Ta4VW (Pmmm)

This crystal was modelled from Ta2Mo (P4/mmm) by replacing Mo by V, then making a 1 + 1 superlattice of V and W (100) planes.

Structure relaxed by r2SCAN in our DFT code. Relaxed separately: the hybrid HSE06 (our DFT code), PBEsol (our DFT code) and the machine-learned potential PET-OMAD-S.

Computing times, on virtual CPUs of a shared AMD EPYC server
Method | k-points | One run
r2SCAN (our DFT code) | 10×5×3 | 90 s on 1 CPU
r2SCAN (VASP) | 10×5×3 | not given
PBEsol (our DFT code) | 10×5×3 | 59 s on 1 CPU
MS-B86bl (VASP) | 10×5×3 | not given
r2SCAN+D3(BJ)-ATM (our DFT code) | 10×5×3 | 49 s on 1 CPU
HSE06 (our DFT code) | 10×5×3 | 85 s on 6 CPUs
PET-OMAD-S | n/a | under 1 s on 1 CPU
PBEsol+DMFT (w2dynamics) | 12×6×4 | not given
One run is the wall time to compute the 12-atom cell from scratch, at fixed geometry with those k-points, plus any analysis of its bands, orbitals and charges, which differs between methods. DMFT's k-points and times are for primitive cells, which can have fewer atoms, and one run covers its bands and all the iterations of its loop.

HSE06 tends to make a metal's bands too wide and its moments too large, so a GGA is often nearer to measurement. The density of states is a broadened average over interpolated bands, and can be 20% or more from the value at the Fermi level itself.

Method | Formation energy (eV/atom) | Volume per atom (Å³) | Bulk modulus (GPa) | Density of states within 0.4 eV of E_F (states/eV per atom)
r2SCAN | −0.015 | 16.93 | n/a | 1.19
HSE06 | −0.024 | 16.92 | n/a | 0.96
PBEsol | −0.011 | 16.56 | 220 | 1.22
PET-OMAD-S | −0.016 | 16.56 | 188 | n/a

It has no band gap in r2SCAN, and the states at the Fermi level are mainly Ta d and V d. It has none in HSE06 either. Dynamical mean-field theory (PBEsol+DMFT in w2dynamics; U = 4.9 eV and J = 0.64 eV on V d) describes the paramagnet at 600 K. Such results depend on U and J. The paramagnet is a Fermi liquid. It has a mass enhancement of 1.2 and no large unscreened d moment.

At 0 K, PBEsol finds no imaginary vibration at the zone centre.

The crystal is orthorhombic (Pmmm). Its primitive cell in POSCAR format:
Ta4VW
1.0
-3.2249 0 0
0 0 -6.4551
0 -9.7569 0
W V Ta
2 2 8
Direct
0.5 0.75 0.1652
0.5 0.75 0.8348
0.5 0.25 0.1626
0.5 0.25 0.8374
0 0.0029 0
0 0.4971 0
0.5 0.75 0.5
0.5 0.25 0.5
0 0.001 0.3219
0 0.499 0.3219
0 0.001 0.6781
0 0.499 0.6781